Relaxed structures: CrCo5

In CrCo5, a fraction x of the Cr atoms was replaced by Ti. Every composition used one cell of 12 atoms with 2 of these sites, and the atoms and the lattice relaxed.

CrCo5 (P1), spin-polarized, relaxed in PBEsol (doubtful):
12
Lattice="-4.4774 1.2307 -0.0001 0.0001 4.9234 -0.0002 1.4291 -2.4615 -5.5979" pbc="T T T"
Cr -3.044 -1.23 -5.596
Cr -3.044 1.231 -5.596
Co -0.64 -1.231 -5.281
Co -0.64 1.231 -5.281
Co -2.023 0 -3.733
Co -2.023 2.462 -3.733
Co 0.395 0 -3.421
Co 0.395 2.461 -3.421
Co -1.015 1.231 -1.872
Co -1.015 3.693 -1.872
Co -3.081 2.461 -1.55
Co -3.081 4.923 -1.551

CrCo5 (P1), spin-polarized, relaxed in r2SCAN (doubtful):
12
Lattice="-4.5371 1.2601 0.0165 0.0001 5.0409 0.0005 1.4687 -2.521 -5.7164" pbc="T T T"
Co -0.642 -1.261 -5.37
Co -0.642 1.26 -5.37
Co -2.028 -0.001 -3.785
Co -2.028 2.52 -3.785
Co 0.404 0 -3.472
Co 0.404 2.521 -3.472
Co -1.021 1.26 -1.925
Co -1.021 3.78 -1.925
Co -3.089 2.521 -1.587
Co -3.089 5.041 -1.587
Cr -0.008 0 -0.011
Cr -0.008 2.52 -0.011
